Relaxed structures: CO2

Hydrostatic pressure was applied to CO2. The atoms and the lattice relaxed at each pressure.

CO2 (P42/mnm), relaxed in rVV10 (VASP):
{"group": "P4_2/mnm", "cell": {"a": 4.203, "c": 4.627}, "sites": [["C", "2a", 0, 0, 0], ["O", "4f", 0.1979, 0.1979, 0]]}

CO2 (P42/mnm), at 2 GPa, relaxed in rVV10 (VASP):
{"group": "P4_2/mnm", "cell": {"a": 4.01, "c": 4.525}, "sites": [["C", "2a", 0, 0, 0], ["O", "4f", 0.2073, 0.2073, 0]]}

CO2 (P42/mnm), at 6 GPa, relaxed in rVV10 (VASP):
{"group": "P4_2/mnm", "cell": {"a": 3.837, "c": 4.394}, "sites": [["C", "2a", 0, 0, 0], ["O", "4f", 0.2163, 0.2163, 0]]}

CO2 (P42/mnm), at 6 GPa, relaxed in LDA (Quantum ESPRESSO):
{"group": "P4_2/mnm", "cell": {"a": 3.764, "c": 4.22}, "sites": [["C", "2a", 0, 0, 0], ["O", "4f", 0.2181, 0.2181, 0]]}
